Relaxed structures: GeSi3O8

A uniaxial stress strained GeSi3O8 along [001]. Positive strain is tensile. Indices refer to the conventional cell of the ordered crystal (C2/m). On the tetragonal axes of the simpler crystal in which Si and Ge aren't told apart, [001] is of the type <100>. The atoms and the rest of the lattice relaxed, so that the only stress is the imposed one.

GeSi3O8 (C2/m), relaxed in PBEsol (GPAW):
{"group": "C2/m", "cell": {"a": 8.516, "b": 5.493, "c": 4.27, "beta": 90.4}, "sites": [["Ge", "2c", 0, 0, 0.5], ["O", "4i", 0.1536, 0, 0.1787], ["O", "4i", 0.1555, 0.5, 0.199], ["O", "8j", 0.0994, 0.2618, 0.6979], ["Si", "2d", 0, 0.5, 0.5], ["Si", "4e", 0.25, 0.25, 0]]}

GeSi3O8 (C2/m), -1% uniaxial strain along [001], relaxed in PBEsol (GPAW):
{"group": "C2/m", "cell": {"a": 8.558, "b": 5.5, "c": 4.227, "beta": 90.41}, "sites": [["Ge", "2c", 0, 0, 0.5], ["O", "4i", 0.1554, 0, 0.1824], ["O", "4i", 0.1571, 0.5, 0.2028], ["O", "8j", 0.0977, 0.2618, 0.7016], ["Si", "2d", 0, 0.5, 0.5], ["Si", "4e", 0.25, 0.25, 0]]}

GeSi3O8 (C2/m), +1% uniaxial strain along [001], relaxed in PBEsol (GPAW):
{"group": "C2/m", "cell": {"a": 8.479, "b": 5.484, "c": 4.312, "beta": 90.4}, "sites": [["Ge", "2c", 0, 0, 0.5], ["O", "4i", 0.1522, 0, 0.1756], ["O", "4i", 0.1543, 0.5, 0.1958], ["O", "8j", 0.1007, 0.2619, 0.6949], ["Si", "2d", 0, 0.5, 0.5], ["Si", "4e", 0.25, 0.25, 0]]}

GeSi3O8 (C2/m), +2% uniaxial strain along [001], relaxed in PBEsol (GPAW):
{"group": "C2/m", "cell": {"a": 8.444, "b": 5.474, "c": 4.355, "beta": 90.39}, "sites": [["Ge", "2c", 0, 0, 0.5], ["O", "4i", 0.1508, 0, 0.1727], ["O", "4i", 0.1532, 0.5, 0.1928], ["O", "8j", 0.1019, 0.2619, 0.692], ["Si", "2d", 0, 0.5, 0.5], ["Si", "4e", 0.25, 0.25, 0]]}

GeSi3O8 (C2/m), +2% uniaxial strain along [001], other dimensions held, relaxed in PBEsol (GPAW):
{"group": "C2/m", "cell": {"a": 8.518, "b": 5.492, "c": 4.355, "beta": 90.4}, "sites": [["Ge", "2c", 0, 0, 0.5], ["O", "4i", 0.1522, 0, 0.1744], ["O", "4i", 0.1544, 0.5, 0.1941], ["O", "8j", 0.1007, 0.2619, 0.6935], ["Si", "2d", 0, 0.5, 0.5], ["Si", "4e", 0.25, 0.25, 0]]}
